Relaxed structures: MgSe

Superlattices of MgSe and MgS were built with (001) interfaces. Each has n planes of Se and then n of S, and n was varied. Each stands free: its atoms and lattice relaxed, so the two kinds of layer share one in-plane lattice. The two pure crystals are given unstrained, in the same structure.

MgSe (F-43m), relaxed in LAK (VASP):
{"group": "F-43m", "cell": {"a": 5.966}, "sites": [["Mg", "4a", 0, 0, 0], ["Se", "4c", 0.25, 0.25, 0.25]]}

MgSe (F-43m), relaxed in WC (SIESTA):
{"group": "F-43m", "cell": {"a": 5.991}, "sites": [["Mg", "4a", 0, 0, 0], ["Se", "4c", 0.25, 0.25, 0.25]]}

Mg2SeS (P-4m2), 1 + 1 superlattice, relaxed in r2SCAN (VASP):
{"group": "P-4m2", "cell": {"a": 4.1, "c": 5.787}, "sites": [["Mg", "2g", 0, 0.5, 0.2372], ["S", "1a", 0, 0, 0], ["Se", "1c", 0.5, 0.5, 0.5]]}

Mg2SeS (P-4m2), 1 + 1 superlattice, relaxed in PBEsol (VASP):
{"group": "P-4m2", "cell": {"a": 4.098, "c": 5.782}, "sites": [["Mg", "2g", 0, 0.5, 0.2367], ["S", "1a", 0, 0, 0], ["Se", "1c", 0.5, 0.5, 0.5]]}

Mg2SeS (P-4m2), 1 + 1 superlattice, relaxed in LDA (Quantum ESPRESSO):
{"group": "P-4m2", "cell": {"a": 4.056, "c": 5.722}, "sites": [["Mg", "2g", 0, 0.5, 0.2369], ["S", "1a", 0, 0, 0], ["Se", "1c", 0.5, 0.5, 0.5]]}

Mg2SeS (P-4m2), 1 + 1 superlattice, relaxed in LAK (VASP):
{"group": "P-4m2", "cell": {"a": 4.111, "c": 5.806}, "sites": [["Mg", "2g", 0, 0.5, 0.2369], ["S", "1a", 0, 0, 0], ["Se", "1c", 0.5, 0.5, 0.5]]}

Mg2SeS (P-4m2), 1 + 1 superlattice, relaxed in WC (SIESTA):
{"group": "P-4m2", "cell": {"a": 4.14, "c": 5.83}, "sites": [["Mg", "2g", 0, 0.5, 0.2373], ["S", "1a", 0, 0, 0], ["Se", "1c", 0.5, 0.5, 0.5]]}

Mg2SeS (P-4m2), 2 + 2 superlattice, relaxed in r2SCAN (VASP):
{"group": "P-4m2", "cell": {"a": 4.104, "c": 11.549}, "sites": [["Mg", "1b", 0.5, 0.5, 0], ["Mg", "1c", 0.5, 0.5, 0.5], ["Mg", "2e", 0, 0, 0.2361], ["S", "2g", 0, 0.5, 0.1177], ["Se", "2g", 0, 0.5, 0.6322]]}

Mg2SeS (P-4m2), 2 + 2 superlattice, relaxed in PBEsol (VASP):
{"group": "P-4m2", "cell": {"a": 4.103, "c": 11.535}, "sites": [["Mg", "1b", 0.5, 0.5, 0], ["Mg", "1c", 0.5, 0.5, 0.5], ["Mg", "2e", 0, 0, 0.2356], ["S", "2g", 0, 0.5, 0.1174], ["Se", "2g", 0, 0.5, 0.6324]]}

Mg2SeS (P-4m2), 2 + 2 superlattice, relaxed in LAK (VASP):
{"group": "P-4m2", "cell": {"a": 4.116, "c": 11.587}, "sites": [["Mg", "1b", 0.5, 0.5, 0], ["Mg", "1c", 0.5, 0.5, 0.5], ["Mg", "2e", 0, 0, 0.2356], ["S", "2g", 0, 0.5, 0.1173], ["Se", "2g", 0, 0.5, 0.6325]]}

Mg2SeS (P-4m2), 2 + 2 superlattice, relaxed in WC (SIESTA):
{"group": "P-4m2", "cell": {"a": 4.145, "c": 11.626}, "sites": [["Mg", "1b", 0.5, 0.5, 0], ["Mg", "1c", 0.5, 0.5, 0.5], ["Mg", "2e", 0, 0, 0.2357], ["S", "2g", 0, 0.5, 0.1175], ["Se", "2g", 0, 0.5, 0.6324]]}

Mg2SeS (P-4m2), 3 + 3 superlattice, relaxed in r2SCAN (VASP):
{"group": "P-4m2", "cell": {"a": 4.105, "c": 17.315}, "sites": [["Mg", "2g", 0, 0.5, 0.2358], ["Mg", "2g", 0, 0.5, 0.5883], ["Mg", "2g", 0, 0.5, 0.9217], ["S", "1b", 0.5, 0.5, 0], ["S", "2e", 0, 0, 0.1568], ["Se", "1d", 0, 0, 0.5], ["Se", "2f", 0.5, 0.5, 0.3236]]}

Mg2SeS (P-4m2), 3 + 3 superlattice, relaxed in PBEsol (VASP):
{"group": "P-4m2", "cell": {"a": 4.104, "c": 17.294}, "sites": [["Mg", "2g", 0, 0.5, 0.2353], ["Mg", "2g", 0, 0.5, 0.5885], ["Mg", "2g", 0, 0.5, 0.9219], ["S", "1b", 0.5, 0.5, 0], ["S", "2e", 0, 0, 0.1565], ["Se", "1d", 0, 0, 0.5], ["Se", "2f", 0.5, 0.5, 0.3233]]}

Mg2SeS (P-4m2), 3 + 3 superlattice, relaxed in LAK (VASP):
{"group": "P-4m2", "cell": {"a": 4.117, "c": 17.367}, "sites": [["Mg", "2g", 0, 0.5, 0.2352], ["Mg", "2g", 0, 0.5, 0.5885], ["Mg", "2g", 0, 0.5, 0.9219], ["S", "1b", 0.5, 0.5, 0], ["S", "2e", 0, 0, 0.1564], ["Se", "1d", 0, 0, 0.5], ["Se", "2f", 0.5, 0.5, 0.3232]]}

Mg2SeS (P-4m2), 3 + 3 superlattice, relaxed in WC (SIESTA):
{"group": "P-4m2", "cell": {"a": 4.146, "c": 17.435}, "sites": [["Mg", "2g", 0, 0.5, 0.2356], ["Mg", "2g", 0, 0.5, 0.5884], ["Mg", "2g", 0, 0.5, 0.9218], ["S", "1b", 0.5, 0.5, 0], ["S", "2e", 0, 0, 0.1566], ["Se", "1d", 0, 0, 0.5], ["Se", "2f", 0.5, 0.5, 0.3235]]}

Mg2SeS (P-4m2), 4 + 4 superlattice, relaxed in r2SCAN (VASP):
{"group": "P-4m2", "cell": {"a": 4.105, "c": 23.081}, "sites": [["Mg", "1a", 0, 0, 0], ["Mg", "1d", 0, 0, 0.5], ["Mg", "2e", 0, 0, 0.2356], ["Mg", "2f", 0.5, 0.5, 0.1175], ["Mg", "2f", 0.5, 0.5, 0.3676], ["S", "2g", 0, 0.5, 0.1764], ["S", "2g", 0, 0.5, 0.9412], ["Se", "2g", 0, 0.5, 0.4338], ["Se", "2g", 0, 0.5, 0.6985]]}

Mg2SeS (P-4m2), 4 + 4 superlattice, relaxed in PBEsol (VASP):
{"group": "P-4m2", "cell": {"a": 4.105, "c": 23.053}, "sites": [["Mg", "1a", 0, 0, 0], ["Mg", "1d", 0, 0, 0.5], ["Mg", "2e", 0, 0, 0.2351], ["Mg", "2f", 0.5, 0.5, 0.1173], ["Mg", "2f", 0.5, 0.5, 0.3673], ["S", "2g", 0, 0.5, 0.176], ["S", "2g", 0, 0.5, 0.9414], ["Se", "2g", 0, 0.5, 0.4337], ["Se", "2g", 0, 0.5, 0.6989]]}

Mg2SeS (P-4m2), 4 + 4 superlattice, relaxed in LAK (VASP):
{"group": "P-4m2", "cell": {"a": 4.118, "c": 23.148}, "sites": [["Mg", "1a", 0, 0, 0], ["Mg", "1d", 0, 0, 0.5], ["Mg", "2e", 0, 0, 0.235], ["Mg", "2f", 0.5, 0.5, 0.1172], ["Mg", "2f", 0.5, 0.5, 0.3673], ["S", "2g", 0, 0.5, 0.1759], ["S", "2g", 0, 0.5, 0.9414], ["Se", "2g", 0, 0.5, 0.4336], ["Se", "2g", 0, 0.5, 0.699]]}

Mg2SeS (P-4m2), 4 + 4 superlattice, relaxed in WC (SIESTA):
{"group": "P-4m2", "cell": {"a": 4.147, "c": 23.231}, "sites": [["Mg", "1a", 0, 0, 0], ["Mg", "1d", 0, 0, 0.5], ["Mg", "2e", 0, 0, 0.2352], ["Mg", "2f", 0.5, 0.5, 0.1173], ["Mg", "2f", 0.5, 0.5, 0.3674], ["S", "2g", 0, 0.5, 0.176], ["S", "2g", 0, 0.5, 0.9414], ["Se", "2g", 0, 0.5, 0.4337], ["Se", "2g", 0, 0.5, 0.6989]]}

MgS (F-43m), relaxed in LDA (Quantum ESPRESSO):
{"group": "F-43m", "cell": {"a": 5.592}, "sites": [["Mg", "4a", 0, 0, 0], ["S", "4c", 0.25, 0.25, 0.25]]}

MgS (F-43m), relaxed in LAK (VASP):
{"group": "F-43m", "cell": {"a": 5.659}, "sites": [["Mg", "4a", 0, 0, 0], ["S", "4c", 0.25, 0.25, 0.25]]}

MgS (F-43m), relaxed in WC (SIESTA):
{"group": "F-43m", "cell": {"a": 5.705}, "sites": [["Mg", "4a", 0, 0, 0], ["S", "4c", 0.25, 0.25, 0.25]]}
